Relaxed structures: InAlSe2

In InAlSe2, a fraction x of the Al atoms was replaced by Ga. Every composition used one cell of 8 atoms with 2 of these sites, and the atoms and the lattice relaxed.

InAlSe2 (Cm), relaxed in HSE06:
{"group": "Cm", "cell": {"a": 6.362, "b": 12.787, "c": 6.39, "beta": 119.13}, "sites": [["Al", "2a", 0.1922, 0.5, 0.4286], ["Al", "2a", 0.4226, 0, 0.7004], ["In", "4b", 0.4997, 0.3081, 0.0006], ["Se", "2a", 0.0928, 0, 0.7753], ["Se", "2a", 0.2689, 0.5, 0.1007], ["Se", "4b", 0.4864, 0.1429, 0.4942]]}

In2AlGaSe4 (Cm), relaxed in PBEsol:
{"group": "Cm", "cell": {"a": 6.308, "b": 11.863, "c": 6.328, "beta": 119.83}, "sites": [["Al", "2a", 0.281, 0, 0.6986], ["Ga", "2a", 0.2348, 0.5, 0.4249], ["In", "4b", 0.4954, 0.2913, 0.0005], ["Se", "2a", 0.1942, 0.5, 0.7909], ["Se", "2a", 0.3211, 0, 0.1025], ["Se", "4b", 0.012, 0.1559, 0.4883]]}

In2AlGaSe4 (Cm), relaxed in r2SCAN:
{"group": "Cm", "cell": {"a": 6.347, "b": 12.449, "c": 6.4, "beta": 119.32}, "sites": [["Al", "2a", 0.4182, 0, 0.6988], ["Ga", "2a", 0.1879, 0.5, 0.4224], ["In", "4b", 0.0128, 0.1974, 0.0086], ["Se", "2a", 0.0919, 0, 0.7791], ["Se", "2a", 0.2713, 0.5, 0.0981], ["Se", "4b", 0.477, 0.1474, 0.4895]]}

InGaSe2 (Cm), relaxed in HSE06:
{"group": "Cm", "cell": {"a": 6.375, "b": 12.697, "c": 6.407, "beta": 119.34}, "sites": [["Ga", "2a", 0.1898, 0.5, 0.422], ["Ga", "2a", 0.4166, 0, 0.7002], ["In", "4b", 0.0083, 0.1954, 0.0068], ["Se", "2a", 0.0906, 0, 0.7825], ["Se", "2a", 0.2763, 0.5, 0.0999], ["Se", "4b", 0.4795, 0.1445, 0.4882]]}

InGaSe2 (Cm), relaxed in PBEsol:
{"group": "Cm", "cell": {"a": 6.299, "b": 11.875, "c": 6.327, "beta": 119.76}, "sites": [["Ga", "2a", 0.2335, 0.5, 0.4223], ["Ga", "2a", 0.2847, 0, 0.7002], ["In", "4b", 0.4946, 0.2904, 0.0022], ["Se", "2a", 0.1999, 0.5, 0.7932], ["Se", "2a", 0.318, 0, 0.1043], ["Se", "4b", 0.0103, 0.1559, 0.4851]]}

InGaSe2 (Cm), relaxed in r2SCAN:
{"group": "Cm", "cell": {"a": 6.347, "b": 12.412, "c": 6.41, "beta": 119.43}, "sites": [["Ga", "2a", 0.1867, 0.5, 0.4199], ["Ga", "2a", 0.4158, 0, 0.7002], ["In", "4b", 0.0151, 0.1991, 0.0102], ["Se", "2a", 0.0888, 0, 0.7819], ["Se", "2a", 0.2767, 0.5, 0.1008], ["Se", "4b", 0.4753, 0.1479, 0.4858]]}
